Relaxed structures: Co2NiAl

Films of Co2NiAl with (100) faces were cut to different thicknesses. Each has the bulk's composition, and bare surfaces. Indices refer to the conventional cell of the ordered crystal (I4/mmm). On the tetragonal axes of the simpler crystal in which Al and Ni aren't told apart, (100) is of the type {110}. The in-plane lattice was held at the bulk's, and all atoms relaxed.

Co2NiAl (I4/mmm), spin-polarized, relaxed in PBEsol (VASP):
{"group": "I4/mmm", "cell": {"a": 3.518, "c": 7.07}, "sites": [["Al", "2a", 0, 0, 0], ["Co", "4d", 0, 0.5, 0.25], ["Ni", "2b", 0, 0, 0.5]]}

The (100) surface of Co2NiAl (I4/mmm), 3.5 Å film, spin-polarized, relaxed in PBEsol (VASP):
8
Lattice="3.5182 0 0 0 7.0697 0 0 0 14.7592" pbc="T T F"
Al 1.759 3.535 6.289
Co 0 1.644 6.646
Co 0 5.426 6.646
Ni 1.759 0 6.724
Ni 0 3.535 8.036
Co 1.759 1.891 8.114
Co 1.759 5.179 8.114
Al 0 0 8.47

The (100) surface of Co2NiAl (I4/mmm), 5.3 Å film, spin-polarized, relaxed in PBEsol (VASP):
12
Lattice="3.5182 0 0 0 7.0697 0 0 0 16.5183" pbc="T T F"
Al 1.759 3.535 6.433
Ni 1.759 0 6.59
Co 0 1.746 6.59
Co 0 5.324 6.59
Al 0 0 8.259
Co 1.759 1.795 8.259
Ni 0 3.535 8.259
Co 1.759 5.275 8.259
Ni 1.759 0 9.928
Co 0 1.746 9.929
Co 0 5.324 9.929
Al 1.759 3.535 10.085

The (100) surface of Co2NiAl (I4/mmm), 7.0 Å film, spin-polarized, relaxed in PBEsol (VASP):
16
Lattice="3.5182 0 0 0 7.0697 0 0 0 18.2775" pbc="T T F"
Al 1.759 3.535 6.424
Ni 1.759 0 6.581
Co 0 1.701 6.604
Co 0 5.369 6.604
Co 1.759 1.771 8.19
Ni 0 3.535 8.215
Co 1.759 5.299 8.19
Al 0 0 8.345
Al 1.759 3.535 9.932
Ni 1.759 0 10.063
Co 0 1.764 10.087
Co 0 5.306 10.087
Co 1.759 1.834 11.673
Ni 0 3.535 11.696
Co 1.759 5.236 11.673
Al 0 0 11.853
